Computed properties of Sn2S5 (C2/m)

This crystal was built from Sn2Te5 (C2/m) by replacing Te by S.

Method
HSE06: hybrid DFT (our DFT code), gave the structure
r2SCAN: meta-GGA DFT (our DFT code), relaxed for itself
r2SCAN+SOC: meta-GGA DFT (our DFT code), at the HSE06 geometry

Computing times, on virtual CPUs of a shared Intel Xeon server
Method | k-points | One run
HSE06 (our DFT code) | 4×4×4 | 90 s on 2 CPUs
r2SCAN (our DFT code) | 8×8×8 | 4.1 min on 1 CPU
r2SCAN+SOC (our DFT code) | 8×8×8 | 4.8 min on 2 CPUs
DD-r2SCANH+SOC (our DFT code) | 4×4×4 | 4.6 min on 6 CPUs
One run is the wall time to compute the 7-atom cell from scratch, at fixed geometry with those k-points, plus any analysis of its bands, orbitals and charges, which differs between methods. One run of DD-r2SCANH+SOC (our DFT code) leaves out the run for its permittivity. Semilocal runs correct the energies, forces and stresses of HSE06 (our DFT code) for a coarse k-mesh, and a single run's time leaves them out.

A machine-learned potential finds that this structure, once disturbed, distorts and gains at least 95 meV per atom. The formation energy's elemental references include the S8 molecule. The HSE06 k-mesh is coarse, which can put its gap about 0.05 eV off.

Properties
Band gap (eV): HSE06 gives 1.37, r2SCAN gives 1.02, r2SCAN+SOC gives 0.99
Formation energy (eV/atom): HSE06 gives 0.035, r2SCAN gives −0.044
Volume per atom (Å³): HSE06 gives 28.18, r2SCAN gives 27.71
Harmonic-mean electron mass (m_e): r2SCAN gives 0.486

In HSE06 the gap is indirect. Local-orbital PBEsol in the program CP2K disagrees on the harmonic-mean electron mass, giving 0.286 m_e. PBEsol in our DFT code disagrees on the volume per atom, giving 24.92 Å³.

Stability
At 0 K, HSE06 finds it unstable, with imaginary vibration at the zone centre (down to 355i cm⁻¹). In HSE06 it is unstable against its elements.

Structure
The crystal is monoclinic (C2/m). Its primitive cell in JSON:
{"lattice_angstrom": [[0.0, -3.6373, 0.0], [-6.8733, 1.8186, -0.5617], [-2.384, 1.8186, -8.0839]], "species": ["Sn", "Sn", "S", "S", "S", "S", "S"], "fractional": [[0.6204, 0.8893, 0.3515], [0.3796, 0.1107, 0.6485], [0.0, 0.0, 0.0], [0.9174, 0.3732, 0.4616], [0.0826, 0.6268, 0.5384], [0.5652, 0.2484, 0.882], [0.4348, 0.7516, 0.118]]}